Relaxed structures: Hf3TiAs4

In Hf3TiAs4, one Ti atom in 4 was replaced by V, Zr or Nb. All runs used one cell of 32 atoms, in which the atoms and the lattice relaxed.

Hf3TiAs4 (P3m1), relaxed in r2SCAN:
{"group": "P3m1", "cell": {"a": 3.76, "c": 12.524}, "sites": [["As", "1a", 0, 0, 0.353], ["As", "1b", "1/3", "2/3", 0.864], ["As", "1c", "2/3", "1/3", 0.1204], ["As", "1c", "2/3", "1/3", 0.6083], ["Hf", "1a", 0, 0, 0.7291], ["Hf", "1a", 0, 0, 0.9995], ["Hf", "1b", "1/3", "2/3", 0.4869], ["Ti", "1b", "1/3", "2/3", 0.2264]]}

Hf3TiAs4 (P3m1), relaxed in HSE12s:
{"group": "P3m1", "cell": {"a": 3.744, "c": 12.529}, "sites": [["As", "1a", 0, 0, 0.3509], ["As", "1b", "1/3", "2/3", 0.8646], ["As", "1c", "2/3", "1/3", 0.1223], ["As", "1c", "2/3", "1/3", 0.6078], ["Hf", "1a", 0, 0, 0.0007], ["Hf", "1a", 0, 0, 0.7287], ["Hf", "1b", "1/3", "2/3", 0.4865], ["Ti", "1b", "1/3", "2/3", 0.2261]]}

Hf3TiAs4 (P3m1), relaxed in HSE06:
{"group": "P3m1", "cell": {"a": 3.744, "c": 12.536}, "sites": [["As", "1a", 0, 0, 0.3512], ["As", "1b", "1/3", "2/3", 0.1219], ["As", "1b", "1/3", "2/3", 0.6079], ["As", "1c", "2/3", "1/3", 0.8645], ["Hf", "1a", 0, 0, 0.0007], ["Hf", "1a", 0, 0, 0.7288], ["Hf", "1c", "2/3", "1/3", 0.4866], ["Ti", "1c", "2/3", "1/3", 0.2259]]}

V substituting for Ti in Hf3TiAs4 (P3m1), 1 in 4, spin-polarized, relaxed in r2SCAN:
{"group": "P3m1", "cell": {"a": 7.533, "c": 12.493}, "sites": [["As", "1a", 0, 0, 0.136], ["As", "1b", "1/3", "2/3", 0.6472], ["As", "1c", "2/3", "1/3", 0.3919], ["As", "1c", "2/3", "1/3", 0.8801], ["As", "3d", 0.0002, 0.5001, 0.136], ["As", "3d", 0.1658, 0.3315, 0.8788], ["As", "3d", 0.1666, 0.3332, 0.3919], ["As", "3d", 0.3336, 0.1668, 0.6473], ["Hf", "1a", 0, 0, 0.5143], ["Hf", "1b", "1/3", "2/3", 0.0007], ["Hf", "1b", "1/3", "2/3", 0.2708], ["Hf", "3d", 0.3335, 0.1667, 0.271], ["Hf", "3d", 0.3338, 0.1669, 0.0008], ["Hf", "3d", 0.5001, 0.0002, 0.5137], ["Ti", "3d", 0.5003, 0.0006, 0.7737], ["V", "1a", 0, 0, 0.7693]]}

V substituting for Ti in Hf3TiAs4 (P3m1), 1 in 4, spin-polarized, relaxed in PBEsol:
{"group": "P3m1", "cell": {"a": 7.437, "c": 12.418}, "sites": [["As", "1a", 0, 0, 0.1361], ["As", "1b", "1/3", "2/3", 0.6498], ["As", "1c", "2/3", "1/3", 0.3935], ["As", "1c", "2/3", "1/3", 0.8806], ["As", "3d", 0.0003, 0.5002, 0.1348], ["As", "3d", 0.1659, 0.3318, 0.8759], ["As", "3d", 0.1666, 0.3333, 0.3921], ["As", "3d", 0.3303, 0.1651, 0.6495], ["Hf", "1a", 0, 0, 0.5138], ["Hf", "1b", "1/3", "2/3", 0.2711], ["Hf", "1b", "1/3", "2/3", 0.9984], ["Hf", "3d", 0.001, 0.5005, 0.514], ["Hf", "3d", 0.3305, 0.1652, 0.9989], ["Hf", "3d", 0.3347, 0.1674, 0.2713], ["Ti", "3d", 0.502, 0.0039, 0.7738], ["V", "1a", 0, 0, 0.7759]]}

Zr substituting for Ti in Hf3TiAs4 (P3m1), 1 in 4, relaxed in r2SCAN:
{"group": "P3m1", "cell": {"a": 7.542, "c": 12.587}, "sites": [["As", "1a", 0, 0, 0.136], ["As", "1b", "1/3", "2/3", 0.6455], ["As", "1c", "2/3", "1/3", 0.3905], ["As", "1c", "2/3", "1/3", 0.8789], ["As", "3d", 0.1667, 0.3333, 0.3909], ["As", "3d", 0.1706, 0.3411, 0.8843], ["As", "3d", 0.3396, 0.1698, 0.6436], ["As", "3d", 0.5007, 0.0015, 0.1374], ["Hf", "1a", 0, 0, 0.5105], ["Hf", "1b", "1/3", "2/3", 0.0052], ["Hf", "1b", "1/3", "2/3", 0.2713], ["Hf", "3d", 0.0005, 0.5003, 0.511], ["Hf", "3d", 0.3325, 0.1662, 0.271], ["Hf", "3d", 0.3354, 0.1677, 0.0015], ["Ti", "3d", 0.0016, 0.5008, 0.7734], ["Zr", "1a", 0, 0, 0.773]]}

Zr substituting for Ti in Hf3TiAs4 (P3m1), 1 in 4, relaxed in PBEsol:
{"group": "P3m1", "cell": {"a": 7.458, "c": 12.539}, "sites": [["As", "1a", 0, 0, 0.1358], ["As", "1b", "1/3", "2/3", 0.6468], ["As", "1c", "2/3", "1/3", 0.391], ["As", "1c", "2/3", "1/3", 0.8782], ["As", "3d", 0.1665, 0.3331, 0.391], ["As", "3d", 0.171, 0.342, 0.8833], ["As", "3d", 0.3403, 0.1701, 0.6445], ["As", "3d", 0.5009, 0.0017, 0.1371], ["Hf", "1a", 0, 0, 0.5107], ["Hf", "1b", "1/3", "2/3", 0.0052], ["Hf", "1b", "1/3", "2/3", 0.2716], ["Hf", "3d", 0.001, 0.5005, 0.5107], ["Hf", "3d", 0.3328, 0.1664, 0.2714], ["Hf", "3d", 0.3349, 0.1675, 0.0008], ["Ti", "3d", 0.0008, 0.5004, 0.7736], ["Zr", "1a", 0, 0, 0.7734]]}

Nb substituting for Ti in Hf3TiAs4 (P3m1), 1 in 4, relaxed in r2SCAN:
{"group": "P3m1", "cell": {"a": 7.533, "c": 12.512}, "sites": [["As", "1a", 0, 0, 0.1365], ["As", "1b", "1/3", "2/3", 0.6479], ["As", "1c", "2/3", "1/3", 0.3927], ["As", "1c", "2/3", "1/3", 0.8816], ["As", "3d", 0.1664, 0.3329, 0.3909], ["As", "3d", 0.1702, 0.3403, 0.8807], ["As", "3d", 0.3349, 0.1674, 0.6458], ["As", "3d", 0.5007, 0.0013, 0.1359], ["Hf", "1a", 0, 0, 0.5126], ["Hf", "1b", "1/3", "2/3", 0.0026], ["Hf", "1b", "1/3", "2/3", 0.2707], ["Hf", "3d", 0.0022, 0.5011, 0.5125], ["Hf", "3d", 0.3298, 0.1649, 0.9992], ["Hf", "3d", 0.3348, 0.1674, 0.2709], ["Nb", "1a", 0, 0, 0.778], ["Ti", "3d", 0.5021, 0.0041, 0.7733]]}

Nb substituting for Ti in Hf3TiAs4 (P3m1), 1 in 4, relaxed in PBEsol:
{"group": "P3m1", "cell": {"a": 7.45, "c": 12.466}, "sites": [["As", "1a", 0, 0, 0.1363], ["As", "1b", "1/3", "2/3", 0.6491], ["As", "1c", "2/3", "1/3", 0.393], ["As", "1c", "2/3", "1/3", 0.8808], ["As", "3d", 0.1665, 0.3329, 0.3911], ["As", "3d", 0.1704, 0.3408, 0.8798], ["As", "3d", 0.3351, 0.1676, 0.6466], ["As", "3d", 0.5008, 0.0015, 0.1357], ["Hf", "1a", 0, 0, 0.5122], ["Hf", "1b", "1/3", "2/3", 0.0024], ["Hf", "1b", "1/3", "2/3", 0.271], ["Hf", "3d", 0.0023, 0.5012, 0.5122], ["Hf", "3d", 0.3298, 0.1649, 0.9989], ["Hf", "3d", 0.3349, 0.1674, 0.2714], ["Nb", "1a", 0, 0, 0.7774], ["Ti", "3d", 0.5022, 0.0043, 0.7735]]}

Nb substituting for Ti in Hf3TiAs4 (P3m1), 1 in 4, relaxed in HSE12s:
{"group": "P3m1", "cell": {"a": 7.506, "c": 12.508}, "sites": [["As", "1a", 0, 0, 0.1362], ["As", "1b", "1/3", "2/3", 0.6507], ["As", "1c", "2/3", "1/3", 0.3937], ["As", "1c", "2/3", "1/3", 0.8811], ["As", "3d", 0.1664, 0.3328, 0.3912], ["As", "3d", 0.171, 0.3419, 0.8784], ["As", "3d", 0.3348, 0.1674, 0.6476], ["As", "3d", 0.5008, 0.0016, 0.1352], ["Hf", "1a", 0, 0, 0.5131], ["Hf", "1b", "1/3", "2/3", 0.0018], ["Hf", "1b", "1/3", "2/3", 0.2708], ["Hf", "3d", 0.003, 0.5015, 0.513], ["Hf", "3d", 0.3284, 0.1642, 0.9975], ["Hf", "3d", 0.3354, 0.1677, 0.2712], ["Nb", "1a", 0, 0, 0.7795], ["Ti", "3d", 0.5037, 0.0074, 0.7735]]}

Nb substituting for Ti in Hf3TiAs4 (P3m1), 1 in 4, relaxed in HSE06:
{"group": "P3m1", "cell": {"a": 7.505, "c": 12.516}, "sites": [["As", "1a", 0, 0, 0.1362], ["As", "1b", "1/3", "2/3", 0.6502], ["As", "1c", "2/3", "1/3", 0.3936], ["As", "1c", "2/3", "1/3", 0.8812], ["As", "3d", 0.1664, 0.3328, 0.3912], ["As", "3d", 0.1708, 0.3417, 0.8788], ["As", "3d", 0.3347, 0.1674, 0.6473], ["As", "3d", 0.5008, 0.0016, 0.1353], ["Hf", "1a", 0, 0, 0.5129], ["Hf", "1b", "1/3", "2/3", 0.0018], ["Hf", "1b", "1/3", "2/3", 0.2708], ["Hf", "3d", 0.0029, 0.5014, 0.5128], ["Hf", "3d", 0.3287, 0.1643, 0.9977], ["Hf", "3d", 0.3354, 0.1677, 0.2712], ["Nb", "1a", 0, 0, 0.7792], ["Ti", "3d", 0.5035, 0.0069, 0.7737]]}
